Co4PtSi5 (P4/m)

This crystal was modelled from Co4NiSi5 (P4/m; itself made from CoSi by substitution) by replacing Ni by Pt.

PBEsol: plane-wave DFT (our DFT code), gave the structure
HSE06: hybrid DFT (our DFT code), relaxed for itself
SevenNet-l3i5: machine-learned potential, relaxed for itself
r2SCAN: meta-GGA DFT (VASP), at the PBEsol geometry

Computing times, on virtual CPUs of a shared AMD EPYC server
Method | k-points | One run
PBEsol (our DFT code) | 6×6×13 | 80 s on 1 CPU
r2SCAN (VASP) | 6×6×13 | not given
HISS (our DFT code) | 6×6×12 | 65 s on 12 CPUs
HSE06 (our DFT code) | 6×6×12 | 63 s on 16 CPUs
SevenNet-l3i5 | n/a | under 1 s on 1 CPU
One run is the wall time to compute the 10-atom cell from scratch, at fixed geometry with those k-points, plus any analysis of its bands, orbitals and charges, which differs between methods.

HSE06 tends to make a metal's bands too wide and its moments too large, so a GGA is often nearer to measurement. The density of states is a broadened average over interpolated bands, and can be 20% or more from the value at the Fermi level itself. The spins were started parallel, and another order may lie lower.

{"space_group": "P4/m (No. 83)", "abc_angstrom": [6.436, 6.436, 2.695], "angles": [90, 90, 90], "sites": [["Si", "4k", 0.4048, 0.1638, 0.5], ["Si", "1b", 0, 0, 0.5], ["Co", "4j", 0.1278, 0.2754, 0], ["Pt", "1c", 0.5, 0.5, 0]]}

Method | Formation energy (eV/atom) | Spin moment per atom (μB) | Volume per atom (Å³) | Density of states at E_F (states/eV per atom)
PBEsol | −0.455 | 0.13 | 11.16 | 0.65
HSE06 | n/a | 0.34 | n/a | 0.24
SevenNet-l3i5 | −0.379 | n/a | 11.42 | n/a
r2SCAN | n/a | 0.25 | n/a | 0.38

It has no band gap in PBEsol, and the states at the Fermi level are mainly Co d. It has none in HISS or HSE06 either.

At 0 K, SevenNet-l3i5 finds it unstable against strain.